Ta3WSi2C6 (P3m1)

Ta3WSi2C6 was derived from Nb3WSi2C6 (P3m1; itself made from SiC by substitution) by replacing Nb by Ta.

The geometry is from r2SCAN (VASP, 520 eV cutoff) under symmetry constraints. Single-point runs followed with the hybrid HSE06 (VASP). Values from PBEsol (GPAW) and the machine-learned potential MACE-MPA-0 follow a separate relaxation.

Computing times, on virtual CPUs of a shared Intel Xeon server
Method | k-points | One run
r2SCAN (VASP) | 12×12×2 | not given
r2SCAN (GPAW) | 12×12×2 | 2.4 min on 8 CPUs
PBEsol (GPAW) | 12×12×2 | 1.7 min on 4 CPUs
r2SCAN+rVV10 (VASP) | 12×12×2 | not given
HSE06 (VASP) | 12×12×2 | not given
MACE-MPA-0 | n/a | under 1 s on 1 CPU
One run is the wall time to compute the 12-atom cell from scratch, at fixed geometry with those k-points, plus any analysis of its bands, orbitals and charges, which differs between methods. HSE06 (VASP) takes its exact exchange from every second k-point along each axis.

The formation energy's elemental references include diamond-cubic C. HSE06 tends to make a metal's bands too wide and its moments too large, so a GGA is often nearer to measurement. The density of states is a broadened average over interpolated bands, and can be 20% or more from the value at the Fermi level itself.

The crystal is trigonal, P3m1 (No. 156), with a = 3.239 Å, c = 16.773 Å. Its sites are C 1b (1/3, 2/3, 0.8619), 1b (1/3, 2/3, 0.3900), 1c (2/3, 1/3, 0.7132), 1a (0, 0, 0.2152), 1a (0, 0, 0.5363), 1c (2/3, 1/3, 0.0392); Si 1c (2/3, 1/3, 0.8299), 1b (1/3, 2/3, 0.5033); Ta 1a (0, 0, 0.3373), 1c (2/3, 1/3, 0.1646), 1b (1/3, 2/3, 0.9926); W 1a (0, 0, 0.6628).

At 0 K, MACE-MPA-0 finds no imaginary vibration in a supercell of 48 atoms. In r2SCAN it is unstable against its elements.

Formation energy (eV/atom): r2SCAN gives 0.040, PBEsol gives 0.170, MACE-MPA-0 gives 0.056
Volume per atom (Å³): r2SCAN gives 12.70, PBEsol gives 12.54, MACE-MPA-0 gives 12.65
Bulk modulus (GPa): MACE-MPA-0 gives 184
Density of states within 0.4 eV of E_F (states/eV per atom): r2SCAN gives 0.35, HSE06 gives 0.27, PBEsol gives 0.39

It has no band gap in r2SCAN, and the states at the Fermi level are mainly Ta d and W d. It has none in HSE06 either.